Crystal record: W2V2CN3 (P-6m2)

W2V2CN3 was modelled from W2Mo2CN3 (P3m1; itself made from MoN by substitution) by rearranging the C and N atoms into a pattern of space group P-6m2, then replacing Mo by V.

Method
We optimised the atoms and lattice with plane-wave PBE in VASP, keeping the symmetry. For comparison we relaxed it with the machine-learned potential PET-OMat-S.

Computing times, on virtual CPUs of a shared server
Method | k-points | One run
PBE (VASP) | 12×12×1 | 2.9 min on 2 CPUs
rSCAN (VASP) | 12×12×1 | 8.7 min on 2 CPUs
PET-OMat-S | n/a | under 1 s on 1 CPU
One run is the wall time to compute the 16-atom cell from scratch, at fixed geometry with those k-points, plus any analysis of its bands, orbitals and charges, which differs between methods.

The density of states is a broadened average over interpolated bands, and can be 20% or more from the value at the Fermi level itself. The formation energy's elemental references include diamond-cubic C.

Structure
The crystal is hexagonal (P-6m2). Its primitive cell in extended XYZ format, in Å:
16
Lattice="-1.4112 -2.4442 0 2.8223 0 0 0 0 22.2321" pbc="T T T"
C 1.411 -0.815 1.453
C 1.411 -0.815 15.221
N 1.411 -0.815 12.553
N 1.411 -0.815 4.121
N 0 -1.629 7.038
N 0 -1.629 18.16
N 0 -1.629 9.636
N 0 -1.629 20.746
V 0 0 2.781
V 0 0 13.894
V 0 0 8.337
V 0 0 19.453
W 0 0 5.562
W 0 0 16.66
W 0 0 0.014
W 0 0 11.112

Stability
At 0 K, PET-OMat-S finds no imaginary vibration in a supercell of 64 atoms.

Properties
Property | Method and value
Formation energy (eV/atom) | PBE gives −0.574, PET-OMat-S gives −0.606
Volume per atom (Å³) | PBE gives 9.59, PET-OMat-S gives 9.58
Bulk modulus (GPa) | PET-OMat-S gives 347
Density of states within 0.4 eV of E_F (states/eV per atom) | PBE gives 0.32

It has no band gap in PBE, and the states at the Fermi level are mainly V d and W d.